Orthorhombic Nb2PtPdSi2 from first principles

This crystal was built from Hf2PtPdSi2 (Pmn21; itself made from HfPdSi by substitution) by replacing Hf by Nb.

Method
Structure relaxed by PBEsol in the program VASP. Relaxed separately: the machine-learned potential PET-OMat-S.

Computing times, on virtual CPUs of a shared server
Method | k-points | One run
PBEsol (VASP) | 8×5×4 | 6.2 min on 1 CPU
r2SCAN+rVV10 (VASP) | 8×5×4 | 4.8 min on 4 CPUs
PET-OMat-S | n/a | under 1 s on 1 CPU
One run is the wall time to compute the 12-atom cell from scratch, at fixed geometry with those k-points, plus any analysis of its bands, orbitals and charges, which differs between methods.

The density of states is a broadened average over interpolated bands, and can be 20% or more from the value at the Fermi level itself.

Structure
The crystal is orthorhombic, Pmn21 (No. 31), with a = 3.784 Å, b = 6.398 Å, c = 7.378 Å. Its sites are Si 2a (0, 0.518, 0.372), 2a (0, 0.018, 0.128); Pd 2a (0, 0.899, 0.436); Nb 2a (0, 0.778, 0.834), 2a (0, 0.276, 0.666); Pt 2a (0, 0.401, 0.063).

Properties
Method | Formation energy (eV/atom) | Volume per atom (Å³) | Bulk modulus (GPa) | Density of states within 0.4 eV of E_F (states/eV per atom)
PBEsol | −0.824 | 14.88 | n/a | 0.57
PET-OMat-S | −0.769 | 15.34 | 204 | n/a

It has no band gap in PBEsol.

Stability
At 0 K, PET-OMat-S finds no imaginary vibration in a supercell of 48 atoms.